Orthorhombic AgBi2Sb from first principles

This crystal was derived from AgSn2Sb (R-3m) by rearranging the Ag and Sb atoms into a pattern of space group P2/m, then replacing Sn by Bi.

We optimised the atoms and lattice with plane-wave PBEsol in GPAW, keeping the symmetry. For comparison we relaxed it with the machine-learned potential MACE-MPA-0, r2SCAN (VASP) and BEEF-vdW (VASP).

Computing times, on virtual CPUs of a shared Intel Xeon server
Method | k-points | One run
PBEsol (GPAW) | 10×10×7 | 2.4 min on 4 CPUs
BEEF-vdW (VASP) | 10×10×7 | not given
r2SCAN (VASP) | 10×10×7 | not given
MACE-MPA-0 | n/a | under 1 s on 1 CPU
One run is the wall time to compute the 4-atom cell from scratch, at fixed geometry with those k-points, plus any analysis of its bands, orbitals and charges, which differs between methods.

A machine-learned potential finds that this structure, once disturbed, distorts and gains at least 36 meV per atom. Relaxed with PBEsol (VASP) in place of PBEsol (GPAW), this cell has proportions that differ by 3%, so its geometry is uncertain. The Fermi velocity is from interpolated bands, which at times puts it 10 to 20% too low. BEEF-vdW is a GGA with nonlocal correlation for dispersion forces, fitted with surface chemistry in mind. The density of states is a broadened average over interpolated bands, and can be 20% or more from the value at the Fermi level itself.

data_AgBi2Sb
_symmetry_space_group_name_H-M 'Pmmm'
_symmetry_Int_Tables_number 47
_cell_length_a 4.246
_cell_length_b 4.365
_cell_length_c 6.064
_cell_angle_alpha 90
_cell_angle_beta 90
_cell_angle_gamma 90
loop_
_atom_site_label
_atom_site_fract_x
_atom_site_fract_y
_atom_site_fract_z
Ag1 0 0 0
Sb1 0.5 0.5 0.5
Bi1 0 0 0.5
Bi2 0.5 0.5 0

Property | PBEsol | MACE-MPA-0 | r2SCAN | BEEF-vdW
Formation energy (eV/atom) | 0.154 | 0.136 | 0.183 | 0.163
Volume per atom (Å³) | 28.09 | 29.81 | 29.13 | 30.91
Bulk modulus (GPa) | n/a | 54 | n/a | n/a
Density of states at E_F (states/eV per atom) | 0.45 | n/a | 0.44 | 0.48
Mean Fermi velocity (10⁵ m/s) | 7.9 | n/a | 7.9 | 7.2

It has no band gap in PBEsol.

At 0 K, MACE-MPA-0 finds it unstable, with imaginary vibration at the zone centre (down to 27i cm⁻¹). In PBEsol it is unstable against its elements.